Relaxed structures: Hf3ZrSe3Te5

In Hf3ZrSe3Te5 at 3 GPa, every Zr atom was replaced by Ti or Sn. Each began in the structure of Hf3ZrSe3Te5, and the atoms and the lattice relaxed at 3 GPa within its symmetry.

Hf3SnSe3Te5 (P3m1), at 3 GPa, relaxed in r2SCAN+D3(BJ) (VASP):
{"group": "P3m1", "cell": {"a": 3.843, "c": 25.073}, "sites": [["Hf", "1a", 0, 0, 0.2419], ["Hf", "1a", 0, 0, 0.5035], ["Hf", "1a", 0, 0, 0.7476], ["Se", "1c", "2/3", "1/3", 0.1839], ["Se", "1c", "2/3", "1/3", 0.6895], ["Se", "1c", "2/3", "1/3", 0.9319], ["Sn", "1a", 0, 0, 0.9943], ["Te", "1b", "1/3", "2/3", 0.0665], ["Te", "1b", "1/3", "2/3", 0.314], ["Te", "1b", "1/3", "2/3", 0.5743], ["Te", "1b", "1/3", "2/3", 0.8197], ["Te", "1c", "2/3", "1/3", 0.4328]]}

Hf3SnSe3Te5 (P3m1), at 3 GPa, relaxed in rev-vdW-DF2 (VASP):
{"group": "P3m1", "cell": {"a": 3.807, "c": 25.153}, "sites": [["Hf", "1a", 0, 0, 0.2428], ["Hf", "1a", 0, 0, 0.5035], ["Hf", "1a", 0, 0, 0.7471], ["Se", "1c", "2/3", "1/3", 0.1832], ["Se", "1c", "2/3", "1/3", 0.6875], ["Se", "1c", "2/3", "1/3", 0.9295], ["Sn", "1a", 0, 0, 0.9934], ["Te", "1b", "1/3", "2/3", 0.0691], ["Te", "1b", "1/3", "2/3", 0.3162], ["Te", "1b", "1/3", "2/3", 0.5758], ["Te", "1b", "1/3", "2/3", 0.8206], ["Te", "1c", "2/3", "1/3", 0.4312]]}
